Relaxed structures: Ba2AgIn7

One point defect at a time was put into Ba2AgIn7: In vacancy (site 1 of 5); In vacancy (site 3 of 5); In vacancy (site 4 of 5). The perfect cell has 30 atoms. Its lattice was held, and the atoms relaxed.

A neutral In vacancy (site 1 of 5) in Ba2AgIn7 (P-4m2), 30-atom cell, relaxed in r2SCAN:
{"group": "C222", "cell": {"a": 6.979, "b": 20.938, "c": 12.038}, "sites": [["Ag", "2b", 0, 0.5, 0], ["Ag", "4g", 0, 0.1741, 0], ["Ba", "4k", 0.25, 0.25, 0.7504], ["Ba", "8l", 0.2417, 0.4147, 0.242], ["In", "2c", 0, 0.5, 0.5], ["In", "2d", 0, 0, 0.5], ["In", "4g", 0, 0.3316, 0], ["In", "4h", 0, 0.1611, 0.5], ["In", "4h", 0, 0.3387, 0.5], ["In", "4k", 0.25, 0.25, 0.1318], ["In", "4k", 0.25, 0.25, 0.3698], ["In", "8l", 0.2111, 0.0745, 0.9047], ["In", "8l", 0.2463, 0.0807, 0.6528]]}

A neutral In vacancy (site 1 of 5) in Ba2AgIn7 (P-4m2), 30-atom cell, relaxed in PBEsol:
{"group": "C222", "cell": {"a": 6.878, "b": 20.635, "c": 11.936}, "sites": [["Ag", "2b", 0, 0.5, 0], ["Ag", "4g", 0, 0.1716, 0], ["Ba", "4k", 0.25, 0.25, 0.7562], ["Ba", "8l", 0.241, 0.4134, 0.2473], ["In", "2c", 0, 0.5, 0.5], ["In", "2d", 0, 0, 0.5], ["In", "4g", 0, 0.3413, 0], ["In", "4h", 0, 0.1616, 0.5], ["In", "4h", 0, 0.3384, 0.5], ["In", "4k", 0.25, 0.25, 0.1244], ["In", "4k", 0.25, 0.25, 0.3655], ["In", "8l", 0.1843, 0.0641, 0.9082], ["In", "8l", 0.2459, 0.0809, 0.6565]]}

A neutral In vacancy (site 3 of 5) in Ba2AgIn7 (P-4m2), 30-atom cell, relaxed in r2SCAN:
{"group": "C222", "cell": {"a": 6.979, "b": 20.938, "c": 12.038}, "sites": [["Ag", "2a", 0, 0, 0], ["Ag", "4g", 0, 0.3353, 0], ["Ba", "4k", 0.25, 0.25, 0.2447], ["Ba", "8l", 0.2486, 0.4157, 0.7525], ["In", "2b", 0, 0.5, 0], ["In", "2c", 0, 0.5, 0.5], ["In", "4g", 0, 0.1641, 0], ["In", "4h", 0, 0.1642, 0.5], ["In", "4h", 0, 0.3321, 0.5], ["In", "4k", 0.25, 0.25, 0.6385], ["In", "4k", 0.25, 0.25, 0.8781], ["In", "8l", 0.2483, 0.0821, 0.3689], ["In", "8l", 0.2488, 0.0819, 0.1295]]}

A neutral In vacancy (site 3 of 5) in Ba2AgIn7 (P-4m2), 30-atom cell, relaxed in PBEsol:
{"group": "C222", "cell": {"a": 6.878, "b": 20.635, "c": 11.936}, "sites": [["Ag", "2a", 0, 0, 0], ["Ag", "4g", 0, 0.3357, 0], ["Ba", "4k", 0.25, 0.25, 0.2451], ["Ba", "8l", 0.2465, 0.4151, 0.7539], ["In", "2b", 0, 0.5, 0], ["In", "2c", 0, 0.5, 0.5], ["In", "4g", 0, 0.1635, 0], ["In", "4h", 0, 0.1654, 0.5], ["In", "4h", 0, 0.3343, 0.5], ["In", "4k", 0.25, 0.25, 0.6394], ["In", "4k", 0.25, 0.25, 0.8784], ["In", "8l", 0.237, 0.0787, 0.3699], ["In", "8l", 0.249, 0.0819, 0.1307]]}
